Crystal record: MgZn2Sn5O8 (Pmm2)

This crystal was modelled from Mg3Sn5O8 (P4mm; itself made from SnO by substitution) by replacing 66.7% of the Mg by Zn in an ordered pattern.

How was it computed?
We optimised the atoms and lattice with plane-wave r2SCAN+rVV10 in our DFT code, keeping the symmetry. We then ran G0W0@r2SCAN (VASP) on the result. For comparison we relaxed it with rVV10 (our DFT code).

Computing times, on virtual CPUs of a shared Intel Xeon server
Method | k-points | One run
r2SCAN+rVV10 (our DFT code) | 5×5×3 | 2.1 min on 6 CPUs
rVV10 (our DFT code) | 5×5×3 | 3 min on 2 CPUs
r2SCAN (our DFT code) | 5×5×3 | 4.6 min on 4 CPUs
RS-DDH (VASP) | 3×3×2 | not given
HSE06 (our DFT code) | 3×3×2 | 9 min on 2 CPUs
G0W0@r2SCAN (VASP) | 2×2×2 | not given
One run is the wall time to compute the 16-atom cell from scratch, at fixed geometry with those k-points, plus any analysis of its bands, orbitals and charges, which differs between methods. One run of RS-DDH (VASP) leaves out the run for its permittivity. Semilocal runs correct the energies, forces and stresses of HSE06 (our DFT code) for a coarse k-mesh, and a single run's time leaves them out.

The G0W0@r2SCAN gap is rough, as its basis and k-mesh aren't fully converged.

Where are the atoms?
The crystal is orthorhombic (Pmm2). Its primitive cell in POSCAR format:
MgZn2Sn5O8
1.0
5.4462 0 0
0 5.4445 0
0 0 8.8772
O Zn Mg Sn
8 2 1 5
Direct
0.2517 0.2512 0.0118
0.2517 0.7488 0.0118
0.2486 0.2477 0.4811
0.2486 0.7523 0.4811
0.7483 0.7488 0.0118
0.7483 0.2512 0.0118
0.7514 0.7523 0.4811
0.7514 0.2477 0.4811
0 0.5 0.4305
0 0 0.0624
0.5 0 0.4269
0 0.5 0.8835
0.5 0.5 0.6025
0.5 0.5 0.1355
0.5 0 0.883
0 0 0.6042

Mg has 4 O at 1.98 Å; Zn has 4 O at 1.98 to 1.99 Å; Sn has 4 O at 2.20 to 2.24 Å.

What does the calculation predict?
Property | r2SCAN+rVV10 | G0W0@r2SCAN | rVV10
Band gap (eV) | 1.29 | 1.89 | 1.37
Formation energy (eV/atom) | −1.485 | n/a | −1.476
Volume per atom (Å³) | 16.45 | n/a | 17.38
Harmonic-mean electron mass (m_e) | 0.666 | n/a | n/a
Harmonic-mean hole mass (m_e) | 1.48 | n/a | 1.46

In r2SCAN+rVV10 the gap is indirect; the valence edge is mainly Sn s and O p.